Computed properties of NbW2S5Te (Cm)

The starting structure is that of WS2 (R3m), with 1/3 of the W replaced by Nb and 1/6 of the S replaced by Te in one ordered arrangement.

How was it computed?
r2SCAN+D3(BJ): meta-GGA DFT (our DFT code), gave the structure
rVV10: plane-wave DFT (our DFT code), relaxed for itself
HSEsol: hybrid DFT (our DFT code), at the r2SCAN+D3(BJ) geometry
HSE06+D3(BJ): hybrid DFT (our DFT code), relaxed for itself

Computing times, on virtual CPUs of a shared AMD EPYC server
Method | k-points | One run
r2SCAN+D3(BJ) (our DFT code) | 10×10×10 | 3.1 min on 2 CPUs
r2SCAN+D3(BJ) (VASP) | 10×10×10 | not given
rVV10 (our DFT code) | 10×10×10 | 2.3 min on 2 CPUs
TASK (VASP) | 10×10×10 | not given
r2SCAN (our DFT code) | 10×10×10 | 1.9 min on 2 CPUs
HSEsol (our DFT code) | 10×10×10 | 2.1 min on 16 CPUs
HSE06+D3(BJ) (our DFT code) | 10×10×10 | 1.8 min on 16 CPUs
One run is the wall time to compute the 9-atom cell from scratch, at fixed geometry with those k-points, plus any analysis of its bands, orbitals and charges, which differs between methods.

The formation energy's elemental references include the S8 molecule. HSE06+D3(BJ) (our DFT code): In tests on layered crystals, this functional made a layer's own lattice about 1% too small, and put the layers about 3% too close. HSEsol tends to make a metal's bands too wide and its moments too large, so a GGA is often nearer to measurement. HSE06+D3(BJ) tends to make a metal's bands too wide and its moments too large, so a GGA is often nearer to measurement. HSEsol is HSE06's screened hybrid on PBEsol in place of PBE. The density of states is a broadened average over interpolated bands, and can be 20% or more from the value at the Fermi level itself.

Where are the atoms?
The crystal is monoclinic (Cm). Its primitive cell in extended XYZ format, in Å:
9
Lattice="0 -3.2957 0 -6.3723 1.6479 0.0172 -1.1045 1.6479 -8.4563" pbc="T T T"
S -1.867 0 -1.618
S -5.162 1.648 -2.074
S -2.216 -1.648 -4.543
S -5.547 0 -4.854
S -2.438 0 -7.327
Nb -0.471 -1.648 -2.78
Te -5.495 1.648 -7.736
W -0.787 0 -5.603
W -0.035 0 -0.041

What does the calculation predict?
Property | Method and value
Formation energy (eV/atom) | r2SCAN+D3(BJ) gives −0.930, rVV10 gives −0.825, HSE06+D3(BJ) gives −0.938
Bulk modulus (GPa) | rVV10 gives 52
Density of states within 0.4 eV of E_F (states/eV per atom) | r2SCAN+D3(BJ) gives 0.36, rVV10 gives 0.42, HSEsol gives 0.27, HSE06+D3(BJ) gives 0.28
Shear modulus (GPa) | rVV10 gives 31

The tight-binding model GFN1-xTB disagrees on the density of states within 0.4 eV of E_F, giving 0.58 states/eV per atom.